Relaxed structures: MgAu2F8

In MgAu2F8, one Mg atom in 4 was replaced by Ga, Ag or Bi. All runs used one cell of 44 atoms, in which the atoms and the lattice relaxed.

MgAu2F8 (P21/c), relaxed in r2SCAN:
{"group": "P2_1/c", "cell": {"a": 5.494, "b": 5.543, "c": 10.698, "beta": 109.54}, "sites": [["Au", "4e", 0.3713, 0.7065, 0.836], ["F", "4e", 0.0736, 0.5994, 0.6898], ["F", "4e", 0.1671, 0.7111, 0.9551], ["F", "4e", 0.3251, 0.1866, 0.0213], ["F", "4e", 0.4291, 0.1983, 0.7791], ["Mg", "2a", 0, 0, 0]]}

MgAu2F8 (P21/c), relaxed in PBEsol:
{"group": "P2_1/c", "cell": {"a": 5.508, "b": 5.703, "c": 10.873, "beta": 109.54}, "sites": [["Au", "4e", 0.3682, 0.7275, 0.827], ["F", "4e", 0.0718, 0.6304, 0.6815], ["F", "4e", 0.1607, 0.7271, 0.9419], ["F", "4e", 0.33, 0.1796, 0.0295], ["F", "4e", 0.4296, 0.2231, 0.7846], ["Mg", "2a", 0, 0, 0]]}

MgAu2F8 (P21/c), relaxed in HISS:
{"group": "P2_1/c", "cell": {"a": 5.517, "b": 5.798, "c": 10.942, "beta": 109.39}, "sites": [["Au", "4e", 0.3678, 0.7384, 0.822], ["F", "4e", 0.0797, 0.6422, 0.6772], ["F", "4e", 0.1591, 0.7422, 0.9333], ["F", "4e", 0.3343, 0.1695, 0.0377], ["F", "4e", 0.4294, 0.2332, 0.7862], ["Mg", "2a", 0, 0, 0]]}

MgAu2F8 (P21/c), relaxed in HSE06:
{"group": "P2_1/c", "cell": {"a": 5.523, "b": 5.974, "c": 10.936, "beta": 109.44}, "sites": [["Au", "4e", 0.3683, 0.7407, 0.8215], ["F", "4e", 0.0793, 0.6422, 0.6769], ["F", "4e", 0.1572, 0.7481, 0.9329], ["F", "4e", 0.334, 0.1661, 0.0374], ["F", "4e", 0.4272, 0.232, 0.7865], ["Mg", "2a", 0, 0, 0]]}

Ga substituting for Mg in MgAu2F8 (P21/c), 1 in 4, spin-polarized, relaxed in r2SCAN:
{"group": "P-1", "cell": {"a": 7.766, "b": 7.805, "c": 10.303, "alpha": 97.8, "beta": 98.03, "gamma": 90.27}, "sites": [["Au", "2i", 0.0842, 0.377, 0.8353], ["Au", "2i", 0.125, 0.9135, 0.6663], ["Au", "2i", 0.3797, 0.5875, 0.3361], ["Au", "2i", 0.4169, 0.1236, 0.1656], ["F", "2i", 0.0088, 0.1091, 0.1893], ["F", "2i", 0.0375, 0.2495, 0.4562], ["F", "2i", 0.0579, 0.2452, 0.9783], ["F", "2i", 0.0781, 0.778, 0.2804], ["F", "2i", 0.1067, 0.505, 0.6892], ["F", "2i", 0.2272, 0.422, 0.2217], ["F", "2i", 0.2479, 0.5383, 0.9543], ["F", "2i", 0.248, 0.5569, 0.4801], ["F", "2i", 0.2509, 0.9604, 0.0466], ["F", "2i", 0.2678, 0.9425, 0.5221], ["F", "2i", 0.2803, 0.076, 0.7833], ["F", "2i", 0.3971, 0.9954, 0.3206], ["F", "2i", 0.4204, 0.7193, 0.7181], ["F", "2i", 0.4412, 0.2558, 0.0205], ["F", "2i", 0.4573, 0.2389, 0.5418], ["F", "2i", 0.4941, 0.3867, 0.8116], ["Ga", "1f", 0.5, 0, 0.5], ["Mg", "1a", 0, 0, 0], ["Mg", "1e", 0.5, 0.5, 0], ["Mg", "1g", 0, 0.5, 0.5]]}

Ga substituting for Mg in MgAu2F8 (P21/c), 1 in 4, spin-polarized, relaxed in PBEsol (doubtful):
{"group": "P-1", "cell": {"a": 7.877, "b": 7.941, "c": 10.46, "alpha": 97.36, "beta": 97.67, "gamma": 91.87}, "sites": [["Au", "2i", 0.0921, 0.3618, 0.8256], ["Au", "2i", 0.1402, 0.9057, 0.6761], ["Au", "2i", 0.3651, 0.5954, 0.326], ["Au", "2i", 0.4092, 0.1388, 0.1761], ["F", "2i", 0.0135, 0.8773, 0.8202], ["F", "2i", 0.0245, 0.2546, 0.4411], ["F", "2i", 0.059, 0.2392, 0.9697], ["F", "2i", 0.0671, 0.7957, 0.2866], ["F", "2i", 0.1208, 0.4831, 0.6797], ["F", "2i", 0.2111, 0.4311, 0.2154], ["F", "2i", 0.242, 0.5596, 0.471], ["F", "2i", 0.2466, 0.9735, 0.0617], ["F", "2i", 0.2524, 0.526, 0.9404], ["F", "2i", 0.2715, 0.9411, 0.5301], ["F", "2i", 0.2972, 0.0662, 0.7889], ["F", "2i", 0.3837, 0.0158, 0.3288], ["F", "2i", 0.4309, 0.7024, 0.7115], ["F", "2i", 0.4403, 0.261, 0.03], ["F", "2i", 0.4694, 0.2339, 0.5564], ["F", "2i", 0.4862, 0.6254, 0.179], ["Ga", "1f", 0.5, 0, 0.5], ["Mg", "1a", 0, 0, 0], ["Mg", "1e", 0.5, 0.5, 0], ["Mg", "1g", 0, 0.5, 0.5]]}

Ga substituting for Mg in MgAu2F8 (P21/c), 1 in 4, spin-polarized, relaxed in HISS:
{"group": "P-1", "cell": {"a": 7.955, "b": 8.009, "c": 10.538, "alpha": 97.65, "beta": 97.29, "gamma": 92.56}, "sites": [["Au", "2i", 0.0935, 0.357, 0.8221], ["Au", "2i", 0.1467, 0.9034, 0.6793], ["Au", "2i", 0.3614, 0.5972, 0.3246], ["Au", "2i", 0.4072, 0.1427, 0.1781], ["F", "2i", 0.0122, 0.2573, 0.4339], ["F", "2i", 0.0238, 0.8781, 0.8199], ["F", "2i", 0.0622, 0.2346, 0.9622], ["F", "2i", 0.0643, 0.7979, 0.2869], ["F", "2i", 0.1156, 0.4743, 0.677], ["F", "2i", 0.2097, 0.4389, 0.2165], ["F", "2i", 0.236, 0.562, 0.4635], ["F", "2i", 0.2379, 0.9808, 0.0655], ["F", "2i", 0.254, 0.5168, 0.9331], ["F", "2i", 0.2753, 0.9404, 0.5383], ["F", "2i", 0.2971, 0.0637, 0.7878], ["F", "2i", 0.3919, 0.018, 0.3378], ["F", "2i", 0.4296, 0.701, 0.7088], ["F", "2i", 0.4387, 0.2733, 0.0341], ["F", "2i", 0.4794, 0.2348, 0.5604], ["F", "2i", 0.4806, 0.6226, 0.1817], ["Ga", "1f", 0.5, 0, 0.5], ["Mg", "1a", 0, 0, 0], ["Mg", "1e", 0.5, 0.5, 0], ["Mg", "1g", 0, 0.5, 0.5]]}

Ag substituting for Mg in MgAu2F8 (P21/c), 1 in 4, spin-polarized, relaxed in r2SCAN:
{"group": "P-1", "cell": {"a": 7.756, "b": 7.853, "c": 10.39, "alpha": 83.35, "beta": 82.79, "gamma": 89.48}, "sites": [["Ag", "1g", 0, 0.5, 0.5], ["Au", "2i", 0.0881, 0.8907, 0.6616], ["Au", "2i", 0.1099, 0.4051, 0.844], ["Au", "2i", 0.3812, 0.0909, 0.1655], ["Au", "2i", 0.4174, 0.6256, 0.3324], ["F", "2i", 0.034, 0.6369, 0.2864], ["F", "2i", 0.0383, 0.75, 0.0285], ["F", "2i", 0.0647, 0.7781, 0.5094], ["F", "2i", 0.074, 0.2687, 0.2376], ["F", "2i", 0.1077, 0.0068, 0.815], ["F", "2i", 0.2321, 0.9326, 0.2791], ["F", "2i", 0.2479, 0.0577, 0.0241], ["F", "2i", 0.2512, 0.5551, 0.716], ["F", "2i", 0.2538, 0.0518, 0.5538], ["F", "2i", 0.2559, 0.4471, 0.9768], ["F", "2i", 0.2664, 0.4587, 0.4491], ["F", "2i", 0.3984, 0.4953, 0.1877], ["F", "2i", 0.4276, 0.2203, 0.7793], ["F", "2i", 0.4379, 0.7586, 0.4759], ["F", "2i", 0.4626, 0.7492, 0.9526], ["F", "2i", 0.4932, 0.8835, 0.6872], ["Mg", "1a", 0, 0, 0], ["Mg", "1e", 0.5, 0.5, 0], ["Mg", "1f", 0.5, 0, 0.5]]}

Ag substituting for Mg in MgAu2F8 (P21/c), 1 in 4, spin-polarized, relaxed in PBEsol:
{"group": "P-1", "cell": {"a": 7.853, "b": 7.994, "c": 10.555, "alpha": 96.32, "beta": 97.06, "gamma": 90.79}, "sites": [["Ag", "1g", 0, 0.5, 0.5], ["Au", "2i", 0.0965, 0.8783, 0.329], ["Au", "2i", 0.1249, 0.3972, 0.1647], ["Au", "2i", 0.3674, 0.0985, 0.8248], ["Au", "2i", 0.4076, 0.6403, 0.6762], ["F", "2i", 0.0094, 0.6487, 0.7026], ["F", "2i", 0.0289, 0.7544, 0.9571], ["F", "2i", 0.0618, 0.2816, 0.7709], ["F", "2i", 0.0652, 0.7729, 0.4798], ["F", "2i", 0.1229, 0.9887, 0.177], ["F", "2i", 0.2162, 0.9415, 0.7156], ["F", "2i", 0.2426, 0.061, 0.9669], ["F", "2i", 0.2582, 0.0409, 0.4343], ["F", "2i", 0.2601, 0.4453, 0.03], ["F", "2i", 0.2618, 0.4719, 0.5625], ["F", "2i", 0.271, 0.5453, 0.2865], ["F", "2i", 0.381, 0.5176, 0.8208], ["F", "2i", 0.4371, 0.7639, 0.5323], ["F", "2i", 0.4415, 0.204, 0.2139], ["F", "2i", 0.4741, 0.743, 0.0626], ["F", "2i", 0.4881, 0.1272, 0.6785], ["Mg", "1a", 0, 0, 0], ["Mg", "1e", 0.5, 0.5, 0], ["Mg", "1f", 0.5, 0, 0.5]]}

Ag substituting for Mg in MgAu2F8 (P21/c), 1 in 4, spin-polarized, relaxed in HISS:
{"group": "P-1", "cell": {"a": 7.931, "b": 8.044, "c": 10.625, "alpha": 96.1, "beta": 97.22, "gamma": 91.62}, "sites": [["Ag", "1g", 0, 0.5, 0.5], ["Au", "2i", 0.0969, 0.872, 0.3253], ["Au", "2i", 0.1296, 0.3965, 0.1652], ["Au", "2i", 0.3624, 0.0986, 0.8217], ["Au", "2i", 0.4073, 0.6452, 0.6793], ["F", "2i", 0.0025, 0.6475, 0.7045], ["F", "2i", 0.0191, 0.7573, 0.9539], ["F", "2i", 0.0621, 0.2827, 0.7732], ["F", "2i", 0.066, 0.7611, 0.4716], ["F", "2i", 0.1189, 0.9835, 0.1766], ["F", "2i", 0.2142, 0.942, 0.7151], ["F", "2i", 0.237, 0.061, 0.96], ["F", "2i", 0.2548, 0.4817, 0.5685], ["F", "2i", 0.2602, 0.0284, 0.4299], ["F", "2i", 0.2657, 0.4449, 0.0349], ["F", "2i", 0.2713, 0.5453, 0.2848], ["F", "2i", 0.3845, 0.5259, 0.823], ["F", "2i", 0.4363, 0.7692, 0.5385], ["F", "2i", 0.4406, 0.2024, 0.2144], ["F", "2i", 0.4806, 0.1236, 0.677], ["F", "2i", 0.4846, 0.7407, 0.0681], ["Mg", "1a", 0, 0, 0], ["Mg", "1e", 0.5, 0.5, 0], ["Mg", "1f", 0.5, 0, 0.5]]}

Ag substituting for Mg in MgAu2F8 (P21/c), 1 in 4, spin-polarized, relaxed in HSE06:
{"group": "P-1", "cell": {"a": 8.039, "b": 8.169, "c": 10.612, "alpha": 95.97, "beta": 97.19, "gamma": 93.01}, "sites": [["Ag", "1g", 0, 0.5, 0.5], ["Au", "2i", 0.0968, 0.8724, 0.3262], ["Au", "2i", 0.13, 0.3961, 0.1644], ["Au", "2i", 0.3622, 0.0988, 0.8222], ["Au", "2i", 0.4065, 0.646, 0.6787], ["F", "2i", 0.0039, 0.6468, 0.7054], ["F", "2i", 0.018, 0.7606, 0.955], ["F", "2i", 0.0649, 0.2812, 0.772], ["F", "2i", 0.067, 0.7624, 0.4738], ["F", "2i", 0.1185, 0.9849, 0.177], ["F", "2i", 0.215, 0.9396, 0.7161], ["F", "2i", 0.2366, 0.0625, 0.9615], ["F", "2i", 0.2526, 0.4821, 0.567], ["F", "2i", 0.2635, 0.0281, 0.4306], ["F", "2i", 0.2668, 0.4434, 0.0332], ["F", "2i", 0.2705, 0.5476, 0.2839], ["F", "2i", 0.3845, 0.525, 0.8223], ["F", "2i", 0.4343, 0.7701, 0.5372], ["F", "2i", 0.4397, 0.2024, 0.2146], ["F", "2i", 0.4819, 0.1229, 0.6774], ["F", "2i", 0.4854, 0.7374, 0.0677], ["Mg", "1a", 0, 0, 0], ["Mg", "1e", 0.5, 0.5, 0], ["Mg", "1f", 0.5, 0, 0.5]]}

Bi substituting for Mg in MgAu2F8 (P21/c), 1 in 4, spin-polarized, relaxed in r2SCAN:
44
Lattice="-5.6634 5.48 0.0849 -5.6659 -5.485 0.1028 1.7854 -0.0137 10.2527" pbc="T T T"
Mg -5.677 -5.431 0.209
F -3.935 1.095 0.226
F -9.531 1.048 0.391
F -6.873 -3.885 0.6
F -6.765 1.551 0.604
Au -2.761 1.605 1.697
Au -8.321 1.583 1.811
F -5.851 -0.601 1.956
F -0.282 -0.518 1.993
F -3.21 -1.141 2.238
F -8.965 -1.078 2.663
F -4.174 -3.832 2.867
F -4.263 1.635 2.869
F -1.623 2.075 3.196
F -7.216 2.137 3.311
Au -4.704 -1.146 3.421
Au -4.893 4.372 3.61
F -6.226 -1.066 4.647
F -0.853 -1.137 4.634
F -3.578 -1.741 4.881
F -5.453 -3.84 5.054
F -3.819 3.795 5.11
Mg -7.556 2.707 5.258
F -5.803 1.776 5.454
Bi -7.32 -2.894 5.66
F -3.257 0.929 5.697
F -8.345 1.048 5.857
Au -4.491 -4.476 6.811
Au -4.783 1.084 6.931
F -2.287 -2.053 7.089
F -0.929 1.269 7.234
F -5.885 -1.621 7.336
F -5.37 3.912 7.455
F -2.769 3.331 7.603
F -6.275 1.174 8.106
F -3.71 0.42 8.398
Au -1.167 -1.528 8.584
F -9.307 0.446 8.689
Au -7.039 -1.565 8.898
F -2.69 -1.54 9.827
F 0.036 -1.011 10.026
F -5.592 -1.037 10.079
Mg -3.859 -0.008 10.333
F -2.642 3.926 10.259

Bi substituting for Mg in MgAu2F8 (P21/c), 1 in 4, spin-polarized, relaxed in PBEsol:
44
Lattice="-5.6611 5.6292 0.0936 -5.6839 -5.6554 0.115 1.7709 -0.0139 10.3764" pbc="T T T"
Mg -5.702 -5.599 0.217
F -3.95 1.089 0.329
F -9.562 1.037 0.482
F -6.906 -4.096 0.764
F -6.799 1.482 0.756
Au -2.79 1.531 1.826
F -5.848 -0.813 1.913
Au -8.37 1.506 1.935
F -5.94 4.927 2.04
F -3.206 -1.313 2.235
F -8.982 -1.244 2.635
F -4.238 -4.067 2.967
F -4.31 1.534 2.975
F -1.662 1.96 3.348
Au -4.709 -1.298 3.401
F -7.269 2.016 3.452
Au -4.884 4.374 3.577
F -0.838 -1.288 4.591
F -6.254 -1.202 4.598
F -3.584 -1.804 4.892
F -3.798 3.853 5.087
F -5.472 -3.936 5.186
Mg -7.571 2.76 5.346
F -5.822 1.808 5.605
Bi -7.347 -2.946 5.734
F -3.249 1.036 5.883
F -8.38 1.147 6.08
Au -4.54 -4.485 6.968
F -2.287 -1.993 7.114
Au -4.776 1.216 7.106
F -5.918 -1.552 7.338
F -0.914 1.473 7.376
F -5.364 4.127 7.503
F -2.774 3.603 7.594
F -6.268 1.327 8.277
Au -1.17 -1.485 8.612
F -3.687 0.634 8.592
F -3.709 -5.026 8.766
Au -7.052 -1.515 8.909
F -2.702 -1.511 9.836
F -5.588 -1.055 10.095
F 0.017 -1 10.071
F -2.624 4.108 10.266
Mg -3.878 -0.018 10.476

Bi substituting for Mg in MgAu2F8 (P21/c), 1 in 4, spin-polarized, relaxed in HISS:
44
Lattice="-5.6895 5.6973 0.0957 -5.7137 -5.725 0.1234 1.7717 -0.0196 10.446" pbc="T T T"
Mg -0.028 0.043 0.106
F -3.983 1.054 0.405
F -9.621 1.001 0.57
F -6.984 -4.225 0.839
F -6.87 1.404 0.825
F -5.804 -0.86 1.904
Au -2.826 1.508 1.869
Au -8.427 1.493 1.984
F -5.922 4.974 2.039
F -3.209 -1.333 2.251
F -9.046 -1.265 2.658
F -4.249 -4.104 2.992
F -4.33 1.531 2.996
Au -4.7 -1.347 3.395
F -1.742 1.95 3.39
F -7.348 2.027 3.48
Au -4.903 4.408 3.572
F -0.813 -1.358 4.568
F -6.23 -1.312 4.576
F -3.574 -1.852 4.86
F -3.831 3.875 5.056
F -5.514 -3.969 5.278
Mg -7.599 2.799 5.373
F -5.861 1.876 5.719
Bi -7.368 -2.997 5.779
F -3.293 1.131 6.017
F -8.446 1.236 6.12
Au -4.55 -4.533 7.048
F -2.243 -1.989 7.14
Au -4.83 1.271 7.199
F -5.963 -1.57 7.408
F -0.93 1.542 7.402
F -2.752 3.662 7.645
F -5.391 4.188 7.579
F -6.322 1.366 8.332
Au -1.171 -1.481 8.645
F -3.786 0.685 8.691
F -3.8 -5.08 8.872
Au -7.089 -1.519 8.957
F -2.709 -1.472 9.829
F -5.627 -1.048 10.109
F 0.003 -0.996 10.089
F -2.631 4.197 10.275
Mg -3.915 -0.043 10.547

Bi substituting for Mg in MgAu2F8 (P21/c), 1 in 4, spin-polarized, relaxed in HSE06:
44
Lattice="-5.7051 5.8642 0.0996 -5.7151 -5.8773 0.1191 1.7746 -0.0147 10.4314" pbc="T T T"
Mg -5.743 -5.827 0.222
F -3.995 1.074 0.39
F -9.636 1.032 0.557
F -6.981 -4.359 0.822
F -6.869 1.424 0.82
F -5.818 -0.871 1.906
Au -2.834 1.541 1.861
Au -8.441 1.545 1.977
F -5.938 5.135 2.041
F -3.206 -1.36 2.249
F -9.044 -1.265 2.653
F -4.259 -4.191 2.977
F -4.346 1.582 2.99
Au -4.706 -1.385 3.396
F -1.737 2.004 3.378
F -7.357 2.106 3.473
Au -4.91 4.535 3.57
F -6.251 -1.362 4.58
F -0.817 -1.421 4.563
F -3.578 -1.909 4.866
F -3.834 3.977 5.056
F -5.514 -4.046 5.261
Mg -7.614 2.895 5.366
F -5.872 1.957 5.705
Bi -7.378 -3.078 5.774
F -3.3 1.182 5.991
F -8.46 1.326 6.115
Au -4.559 -4.617 7.038
F -2.244 -2.043 7.13
Au -4.845 1.317 7.186
F -5.949 -1.63 7.403
F -0.947 1.609 7.399
F -2.757 3.778 7.629
F -5.39 4.309 7.576
F -6.342 1.408 8.327
Au -1.167 -1.508 8.637
F -3.795 0.694 8.672
F -3.798 -5.203 8.851
Au -7.093 -1.546 8.947
F -2.721 -1.48 9.821
F -5.634 -1.064 10.115
F 0.007 -1.004 10.088
F -2.654 4.356 10.268
Mg -3.922 -0.036 10.534
